Trigonal Cs4BiTaCl12 from first principles

Cs4BiTaCl12 was built from Cs4BiTaF12 (P-3m1; itself made from Cs2ZrF6 by substitution) by replacing F by Cl.

How was it computed?
Quantum ESPRESSO relaxed the cell in PBE, with SPMS 1.0 norm-conserving PBE pseudopotentials, cutoffs of 80 Ry for the orbitals and 320 Ry for the density, and Gaussian smearing of 0.02 eV. That geometry also served for the hybrid HSEsol (VASP). A copy was also relaxed with the machine-learned potential PET-MAD-S 1.6+D3(BJ).

Computing times, on virtual CPUs of a shared server
Method | k-points | One run
PBE (Quantum ESPRESSO) | 3×3×2 | 3.9 min on 8 CPUs
HSEsol (VASP) | 2×2×1 | not given
PET-MAD-S 1.6+D3(BJ) | n/a | under 1 s on 1 CPU
One run is the wall time to compute the 18-atom cell from scratch, at fixed geometry with those k-points, plus any analysis of its bands, orbitals and charges, which differs between methods.

Spin-orbit coupling is left out of the properties listed below, though the crystal holds Bi.

Where are the atoms?
The crystal is trigonal, P-3m1 (No. 164), with a = 7.703 Å, c = 13.192 Å. Its sites are Cl 6i (0.3350, 0.1675, 0.3804), 6i (0.1459, 0.2918, 0.1031); Cs 2d (2/3, 1/3, 0.1814), 2d (1/3, 2/3, 0.4109); Ta 1a (0, 0, 0); Bi 1b (0, 0, 1/2). Ta has 6 Cl at 2.37 Å; Bi has 6 Cl at 2.74 Å.

What does the calculation predict?
Property | Method and value
Band gap (eV) | PBE gives 1.47, HSEsol gives 2.32
Formation energy (eV/atom) | PBE gives −1.672, PET-MAD-S 1.6+D3(BJ) gives −1.938
Volume per atom (Å³) | PBE gives 37.66, PET-MAD-S 1.6+D3(BJ) gives 31.81
Bulk modulus (GPa) | PET-MAD-S 1.6+D3(BJ) gives 12
Harmonic-mean hole mass (m_e) | PBE gives 3.15

In PBE the gap is indirect; the valence edge is mainly Cl p; the conduction edge is mainly Ta d. In GPAW, PBE gives a band gap of 1.33 eV.

What is known of its stability?
At 0 K, PET-MAD-S 1.6+D3(BJ) finds no imaginary vibration in a supercell of 72 atoms.